Tetragonal NiRh3Zr8 from first principles

This crystal was modelled from RhSn2 (I4/mcm) by replacing Sn by Zr, then replacing 25% of the Rh by Ni in an ordered pattern.

Method
Structure relaxed by r2SCAN in a DFT program. Relaxed separately: the hybrid HSE06 and PBEsol.

Computing times, on virtual CPUs of a shared AMD EPYC server
Method | k-points | One run
r2SCAN | 5×5×5 | 89 s on 1 CPU
PBEsol | 5×5×5 | 47 s on 1 CPU
HSE06 | 5×5×5 | 76 s on 6 CPUs
One run is the wall time to compute the 12-atom cell from scratch, at fixed geometry with those k-points, plus any analysis of its bands, orbitals and charges, which differs between methods.

The properties listed below are for a state with no moment on Ni. HSE06 tends to make a metal's bands too wide and its moments too large, so a GGA is often nearer to measurement. The density of states is a broadened average over interpolated bands, and can be 20% or more from the value at the Fermi level itself.

Structure
The crystal is tetragonal (P422). Its primitive cell in POSCAR format:
NiRh3Zr8
1.0
0 0 -5.5321
0 6.4907 0
6.4907 0 0
Ni Rh Zr
1 3 8
Direct
0.75 0 0
0.25 0.5 0.5
0.25 0 0
0.75 0.5 0.5
0.9956 0.6668 0.1639
0.5044 0.1639 0.6668
0.5044 0.8361 0.3332
0.9956 0.3332 0.8361
0.9956 0.1639 0.3332
0.5044 0.6668 0.8361
0.5044 0.3332 0.1639
0.9956 0.8361 0.6668

Properties
Property | r2SCAN | HSE06 | PBEsol
Formation energy (eV/atom) | −0.528 | −0.565 | −0.515
Volume per atom (Å³) | 19.42 | 19.36 | 18.81
Bulk modulus (GPa) | n/a | n/a | 138
Density of states within 0.4 eV of E_F (states/eV per atom) | 1.18 | 0.91 | 1.21
Shear modulus (GPa) | n/a | n/a | 20
Debye temperature from elasticity (K) | n/a | n/a | 199

It has no band gap in r2SCAN, and the states at the Fermi level are mainly Zr d. It has none in HSE06 either.

Stability
At 0 K, r2SCAN finds no imaginary vibration at the zone centre, though HSE06 finds almost no stiffness against one strain. Its r2SCAN energy of mixing from RhZr2 and NiZr2 in the I4/mcm structure is −3 meV/atom.